Ag3TeSe4 (C2/m)

This crystal was derived from Ag3TeSe4 (C2/m) by rearranging the Ag and Te atoms into a pattern of space group P-1.

We optimised the atoms and lattice with plane-wave r2SCAN in VASP, keeping the symmetry. For comparison we relaxed it with PBEsol (VASP) and the machine-learned potential PET-OMAD-S.

Computing times, on virtual CPUs of a shared Intel Xeon server
Method | k-points | One run
r2SCAN (VASP) | 5×5×5 | not given
r2SCAN (GPAW) | 5×5×5 | 7.6 min on 8 CPUs
PBEsol (VASP) | 5×5×5 | not given
mBEEF (VASP) | 5×5×5 | not given
PET-OMAD-S | n/a | under 1 s on 1 CPU
One run is the wall time to compute the 16-atom cell from scratch, at fixed geometry with those k-points, plus any analysis of its bands, orbitals and charges, which differs between methods.

A machine-learned potential finds that this structure, once disturbed, distorts and gains at least 7 meV per atom. The density of states is a broadened average over interpolated bands, and can be 20% or more from the value at the Fermi level itself. The k-mesh alone can make changes of about 3% in the density of states, so its trend here is hardly resolved.

Property | Method and value
Formation energy (eV/atom) | r2SCAN gives −0.053, PBEsol gives −0.038, PET-OMAD-S gives −0.036
Volume per atom (Å³) | r2SCAN gives 22.46, PBEsol gives 21.47, PET-OMAD-S gives 21.49
Bulk modulus (GPa) | PET-OMAD-S gives 59
Density of states within 0.4 eV of E_F (states/eV per atom) | r2SCAN gives 0.43, PBEsol gives 0.44

It has no band gap in r2SCAN, and the states at the Fermi level are mainly Se p and Ag d.

At 0 K, PET-OMAD-S finds no imaginary vibration at the zone centre. In r2SCAN another ordering, of space group Pm-3m, lies 11 meV/atom lower.

The crystal is monoclinic (C2/m). Its 16-atom cell in POSCAR format:
Ag3TeSe4
1.0
5.6243 -3.8871 3.9523
5.7182 4.1156 4.0481
-5.7534 -4.0187 3.8483
Se Ag Te
8 6 2
Direct
0.7544 0.0369 0.7544
0.7541 0.4959 0.2459
0.2459 0.5041 0.7541
0.2456 0.9631 0.2456
0.2456 0.4631 0.2456
0.2459 0.0041 0.7541
0.7541 0.9959 0.2459
0.7544 0.5369 0.7544
0 0 0
0 0.5 0.5
0 0.5 0
0 0 0.5
0.5 0 0
0.5 0.5 0
0.5 0.5 0.5
0.5 0 0.5